Magnetic moments of TmMn6Sn4Ge2 (P6/mmm)

The starting structure is Materials Project mp-1207690.

VASP relaxed the atoms and the lattice in PBE, with PBE PAW potentials (Mn_pv, Ge_d, Sn_d, Tm_3), a 520 eV cutoff, Gaussian smearing of 0.1 eV and 6×6×3 k-points along the computed cell's own vectors. The spins are collinear and spin–orbit coupling is left out, so no moment has an orbital part. An atom's moment is the part within a sphere round it, so the atoms' moments needn't add up to the cell's. In a test, such moments on V to Ni lay typically 0.2 to 0.4 μB from measured ordered moments. In a test, a search of spin orders like the one below ended with antiparallel spins for three in four known antiferromagnets, and with parallel ones for seven in eight ferromagnets.

Computing times, on virtual CPUs of a shared Intel Xeon server
Method | k-points | Work | Runs | Total CPU time
PBE (VASP) | 6×6×3 | 1 cell of 13 atoms, relaxed | 5 | 3.6 h
A total includes any relaxation, mostly from another method's geometry, and further runs for band edges, spin states, other properties or references, whose cells and meshes can differ.

The 4f electrons of Tm are frozen in the core, as in Tm³⁺, so no computed moment includes theirs. By Hund's rules the free ion has 7 μB, from spin and orbit together, and a crystal's field can lower that. The PBE formation energy is against the pure elements, each relaxed by the same method, and has no fitted corrections. In a test on known compounds, such values lay typically 0.05 eV per atom from measured enthalpies, and over 0.18 in one case of ten. It doesn't show whether the crystal is stable against other compounds.

The crystal is hexagonal (P6/mmm). Its 13-atom cell in JSON:
{"lattice_angstrom": [[5.3349, 0.0, 0.0], [-2.6675, 4.6202, 0.0], [0.0, 0.0, 8.6932]], "species": ["Mn", "Mn", "Mn", "Mn", "Mn", "Mn", "Ge", "Ge", "Sn", "Sn", "Sn", "Sn", "Tm"], "fractional": [[0.5, 0.0, 0.2324], [0.5, 0.0, 0.7676], [0.0, 0.5, 0.2324], [0.0, 0.5, 0.7676], [0.5, 0.5, 0.2324], [0.5, 0.5, 0.7676], [0.3333, 0.6667, 0.0], [0.6667, 0.3333, 0.0], [0.3333, 0.6667, 0.5], [0.6667, 0.3333, 0.5], [0.0, 0.0, 0.3331], [0.0, 0.0, 0.6669], [0.0, 0.0, 0.0]]}

Spin moments in μB, without the 4f electrons of Tm, in the same order of atoms:
PBE: 2.27 2.27 2.27 2.27 2.27 2.27 −0.12 −0.12 −0.11 −0.11 −0.12 −0.12 −0.33

Net spin moment of the 13-atom cell, without the 4f electrons of Tm: PBE gives 12.66 μB
Formation energy: PBE gives −0.207 eV/atom
Volume: PBE gives 16.48 Å³ per atom

In PBE the state given has parallel spins, and no gap or one of under 0.1 eV. Its spins started with sizes of 4 μB on Mn. The crystal was first relaxed from a start with parallel spins, and two other patterns of signs were then tried at that geometry. The first state is the one given. The nearest other had antiparallel spins that cancel, and lay 22 meV per atom of Mn above it. An order that wasn't tried may lie lower. The relaxation kept the symmetry of the atoms and their starting spins. Any distortions of under 0.02 Å were then averaged out.